Crystal record: Ca7Mn4Ga13 (Pm)

The starting structure is that of Ca7Ni4Sn13 (P4/m), with Ni replaced by Mn, and Sn replaced by Ga.

VASP relaxed the atoms and the lattice in PBE, with PBE PAW potentials (Ca_pv, Mn_pv, Ga_d), a 520 eV cutoff, Gaussian smearing of 0.1 eV and 3×3×6 k-points along the computed cell's own vectors. The spins are collinear and spin–orbit coupling is left out, so no moment has an orbital part. An atom's moment is the part within a sphere round it, so the atoms' moments needn't add up to the cell's. In a test, such moments on V to Ni lay typically 0.2 to 0.4 μB from measured ordered moments. In a test, a search of spin orders like the one below ended with antiparallel spins for three in four known antiferromagnets, and with parallel ones for seven in eight ferromagnets.

Computing times, on virtual CPUs of a shared server
Method | k-points | Work | Runs | Total CPU time
PBE (VASP) | 3×3×6 | 1 cell of 24 atoms, relaxed | 14 | 20 h
A total includes any relaxation, mostly from another method's geometry, and further runs for band edges, spin states, other properties or references, whose cells and meshes can differ.

The relaxed crystal lies within 0.1 Å of the higher symmetry P2/m. In a test of crystals so near a higher symmetry, about one in twenty had stopped over 1 meV per atom short of its minimum. The PBE formation energy is against the pure elements, each relaxed by the same method, and has no fitted corrections. In a test on known compounds, such values lay typically 0.05 eV per atom from measured enthalpies, and over 0.18 in one case of ten. It doesn't show whether the crystal is stable against other compounds.

The crystal is monoclinic (Pm). Its 24-atom cell in fractional coordinates:
a, b, c = 10.836, 10.776, 4.408 Å; α, β, γ = 90°, 90°, 87.85°
Ca 0.8121 0.174 0
Ca 0.8438 0.8241 0
Ca 0.188 0.8282 0
Ca 0.1568 0.1764 0
Ca 0.4993 0.4986 0.5
Ca 0.9998 0.4998 0
Ca 0.5008 0.9991 0
Mn 0.8071 0.6095 0.5
Mn 0.3967 0.7937 0.5
Mn 0.6006 0.2039 0.5
Mn 0.1927 0.3927 0.5
Ga 0.9856 0.2881 0.5
Ga 0.0164 0.712 0.5
Ga 0.242 0.6181 0.5
Ga 0.5204 0.2971 0
Ga 0.7003 0.5543 0
Ga 0.7593 0.381 0.5
Ga 0.7196 0.9971 0.5
Ga 0.9999 0.0017 0.5
Ga 0.2823 0.0035 0.5
Ga 0.4804 0.7013 0
Ga 0.6304 0.7743 0.5
Ga 0.2981 0.4437 0
Ga 0.3678 0.2276 0.5

Spin moments in μB, in the same order of atoms:
PBE: 0.00 0.01 0.01 0.02 −0.02 0.01 −0.01 3.29 3.24 3.25 −3.18 0.06 −0.02 0.00 −0.08 −0.03 −0.07 −0.02 0.02 −0.04 −0.04 −0.07 0.06 0.02

Property | Method and value
Net spin moment of the 24-atom cell | PBE gives 6.89 μB
Formation energy | PBE gives −0.259 eV/atom
Volume | PBE gives 21.43 Å³ per atom

In PBE the state given has antiparallel spins that don't cancel, and no gap or one of under 0.1 eV. Its spins started with sizes of 4 μB on Mn. The crystal was first relaxed from a start with parallel spins, and two other patterns of signs were then tried at that geometry. The lower lay 19 meV per atom of Mn below the first state, so it was relaxed in its turn and is the one given. The first had parallel spins, with a net moment of 13.60 μB for this cell. An order that wasn't tried may lie lower. The relaxation kept the symmetry of the atoms and their starting spins. Any distortions of under 0.02 Å were then averaged out. The crystal started in the space group P4/m and ended in Pm. That change may belong to this one state at 0 K, and need not be seen in a sample.